Relaxed structures: GeS2

Films of GeS2 were cut with (0001), (10-10) or (10-11) faces. Each has the bulk's composition, and bare surfaces. The in-plane lattice was held at the bulk's, and all atoms relaxed.

The (0001) surface of GeS2 (P3221), 9.2 Å film, relaxed in LDA (GPAW):
12
Lattice="5.7005 0 0 -2.8503 4.9368 0 0 0 20.69" pbc="T T F"
S 1.719 2.841 6.171
S -1.276 4.718 7.44
Ge 3.226 2.875 7.567
S 4.537 1.343 8.498
Ge 0.207 4.744 9.061
S 1.532 2.919 9.456
S 2.407 0.133 11.234
Ge 1.489 2.193 11.629
S -0.581 1.679 12.193
Ge -1.253 3.581 13.123
S 2.253 3.464 13.25
S -0.469 4.869 14.519

The (10-10) surface of GeS2 (P3221), 11.5 Å film, relaxed in LDA (GPAW):
21
Lattice="5.7005 0 0 0 6.8786 0 0 0 23.1714" pbc="T T F"
S 4.337 2.499 6.663
S 5.11 6.017 6.701
Ge 4.278 4.342 7.921
Ge 5.188 0.951 8.033
S 1.672 1.296 8.19
S 2.19 4.947 8.239
Ge 1.458 3.174 9.33
S 5.104 3.771 9.897
S 4.522 0.137 9.993
S 2.207 3.037 11.411
Ge 3.321 1.146 11.586
S 2.207 6.134 11.761
S 4.522 2.156 13.178
S 5.104 5.401 13.274
Ge 1.458 5.997 13.842
S 2.19 4.225 14.932
S 1.672 0.997 14.981
Ge 5.188 1.342 15.138
Ge 4.278 4.83 15.25
S 5.11 3.154 16.47
S 4.337 6.673 16.508

The (10-11) surface of GeS2 (P3221), 8.0 Å film, relaxed in LDA (GPAW):
18
Lattice="5.7005 0 0 -2.8503 8.4669 0 0 0 19.4507" pbc="T T F"
S -1.023 5.123 6.293
S 1.887 2.601 6.742
S 2.151 8.406 6.667
Ge 0.356 4.172 7.475
Ge 0.878 1.02 7.839
Ge 1.259 7.452 8.446
S 1.774 5.333 8.781
S -0.681 2.437 8.911
S -0.9 7.82 8.913
S 1.95 2.69 10.538
S 2.169 8.073 10.539
S -1.077 5.177 10.669
Ge 4.109 3.058 11.005
Ge 0.878 1.024 11.612
Ge 3.206 6.338 11.976
S -0.964 7.909 12.708
S -0.699 2.105 12.783
S 1.828 5.388 13.158
